Orthorhombic MgY2O4 from first principles

This crystal was built from MgLa2O4 (Cmce) by replacing La by Y.

Structure relaxed by HSE06 in our DFT code. Also run on that structure: HLE17 (VASP). Relaxed separately: r2SCAN (our DFT code) and the machine-learned potential SevenNet-0.

Computing times, on virtual CPUs of a shared AMD EPYC server
Method | k-points | One run
HSE06 (our DFT code) | 5×5×5 | 54 s on 4 CPUs
HSE06 (VASP) | 3×3×3 | not given
r2SCAN (our DFT code) | 5×5×5 | 28 s on 1 CPU
mBJ (VASP) | 5×5×5 | not given
HLE17 (VASP) | 5×5×5 | not given
DD-PBE0 (our DFT code) | 3×3×3 | 36 s on 1 CPU
SevenNet-0 | n/a | under 1 s on 1 CPU
One run is the wall time to compute the 14-atom cell from scratch, at fixed geometry with those k-points, plus any analysis of its bands, orbitals and charges, which differs between methods. One run of DD-PBE0 (our DFT code) leaves out the run for its permittivity. Semilocal runs correct the energies, forces and stresses of HSE06 (VASP) for a coarse k-mesh, and a single run's time leaves them out.

A machine-learned potential finds that this structure, once disturbed, distorts and gains at least 71 meV per atom. HLE17 is the meta-GGA TPSS with its exchange raised by a quarter and its correlation halved, for band gaps.

data_MgY2O4
_symmetry_space_group_name_H-M 'Cmce'
_symmetry_Int_Tables_number 64
_cell_length_a 5.346
_cell_length_b 11.534
_cell_length_c 5.532
_cell_angle_alpha 90
_cell_angle_beta 90
_cell_angle_gamma 90
loop_
_atom_site_label
_atom_site_fract_x
_atom_site_fract_y
_atom_site_fract_z
O1 0.25 0.0303 0.25
O2 0 0.3172 0.4037
Mg1 0 0 0
Y1 0 0.3604 0.0126

Y has 4 O at 2.14 to 2.34 Å; Mg has 6 O at 1.95 to 2.17 Å.

At 0 K, PBEsol in our DFT code finds it unstable, with imaginary vibration at the zone centre (down to 131i cm⁻¹).

Property | HSE06 | r2SCAN | SevenNet-0 | HLE17
Band gap (eV) | 5.73 | 4.60 | n/a | 4.80
Formation energy (eV/atom) | −3.305 | −3.476 | −3.188 | n/a
Volume per atom (Å³) | 12.18 | 12.21 | 12.73 | n/a
Harmonic-mean electron mass (m_e) | n/a | 1.165 | n/a | 1.280
Highest TO phonon at Γ (cm⁻¹) | n/a | n/a | 644 | n/a

In HSE06 the gap is nearly direct; the conduction edge is mainly Y d and Y s. Local-orbital PBEsol in the program CP2K disagrees on the harmonic-mean electron mass, giving 0.641 m_e.